Triclinic Bi2Ti2V2O11 from first principles

The starting structure is that of Bi2Ti4O11 (C2/m), with the Ti on one of its sites replaced by V.

Method
VASP relaxed the atoms and the lattice in PBE+U, with PBE PAW potentials (O, Ti_pv, V_pv, Bi), a 520 eV cutoff, Gaussian smearing of 0.05 eV, U = 3.25 eV on V d and 6×6×6 k-points along the computed cell's own vectors. r2SCAN was run once at that geometry, with no U, from the same starting spins. The spins are collinear and spin–orbit coupling is left out, so no moment has an orbital part. An atom's moment is the part within a sphere round it, so the atoms' moments needn't add up to the cell's. In a test, such moments on V to Ni lay typically 0.2 to 0.4 μB from measured ordered moments. In a test, a search of spin orders like the one below ended with antiparallel spins for three in four known antiferromagnets, and with parallel ones for seven in eight ferromagnets.

Computing times, on virtual CPUs of a shared Intel Xeon server
Method | k-points | Work | Runs | Total CPU time
PBE+U (VASP) | 6×6×6 | 1 cell of 17 atoms, relaxed | 23 | 33 h
r2SCAN (VASP) | 6×6×6 | 1 cell of 17 atoms, fixed geometry | 1 | 2.1 h
A total includes any relaxation, mostly from another method's geometry, and further runs for band edges, spin states, other properties or references, whose cells and meshes can differ.

The PBE+U formation energy is against the pure elements, each relaxed by the same method but with no U on V. It includes the fitted corrections of Wang et al. (2021) that the Materials Project uses: −0.687 eV for each O and −1.700 eV for each V. In a test on known compounds, such values lay typically 0.05 eV per atom from measured enthalpies, and over 0.18 in one case of ten. It doesn't show whether the crystal is stable against other compounds.

Structure
The crystal is triclinic (P1). Its 17-atom cell in POSCAR format:
Bi2Ti2V2O11
1.0
-0.0038 -3.8554 0.0095
-7.352 1.9202 -0.0037
-0.4589 1.9462 -7.5058
O Ti V Bi
11 2 2 2
Direct
0.7053 0.3608 0.0515
0.2951 0.6333 0.9488
0.6394 0.9016 0.3489
0.3875 0.1043 0.642
0.4485 0.5456 0.3331
0.5828 0.4605 0.6685
0.8106 0.8435 0.7555
0.2083 0.1632 0.2365
0.1594 0.7249 0.5716
0.861 0.281 0.4223
0.5138 0.9982 0.9937
0.6191 0.7051 0.544
0.3844 0.285 0.47
0.6774 0.111 0.2269
0.3509 0.887 0.7948
0.0654 0.3557 0.8636
0.8473 0.6349 0.1514

Spin moments in μB, in the same order of atoms:
PBE+U: −0.01 0.00 −0.07 −0.01 0.00 0.00 0.00 0.00 −0.01 0.00 −0.09 0.02 0.04 1.01 1.05 0.00 0.00
r2SCAN: −0.01 0.00 −0.09 −0.02 0.00 0.00 −0.01 0.01 −0.01 −0.01 −0.12 0.05 0.06 0.98 1.05 0.00 0.00

Results
Net spin moment of the 17-atom cell: PBE+U gives 2.00 μB, r2SCAN gives 1.99 μB
Formation energy: PBE+U gives −2.598 eV/atom
Volume: PBE+U gives 12.51 Å³ per atom

In PBE+U the state given has parallel spins, and a gap at the computed k-points. Its spins started with sizes of 0.6 μB on Ti and 3 μB on V. The crystal was first relaxed from a start with parallel spins, and one other pattern of signs was then tried at that geometry. The first state was taken further. The other had antiparallel spins that cancel, and lay 192 meV per atom of V above it. An order that wasn't tried may lie lower. While the symmetry was kept, the lowest of these states had partly filled d levels and no gap. So it was relaxed again with no symmetry, which lets the d orbitals fill otherwise. That lowered it by 24 meV per atom, and gave the structure and values here. The orders weren't compared again. Any distortions of under 0.02 Å were then averaged out. The crystal started in the space group C2/m and ended in P1. That change may belong to this one state at 0 K, and need not be seen in a sample.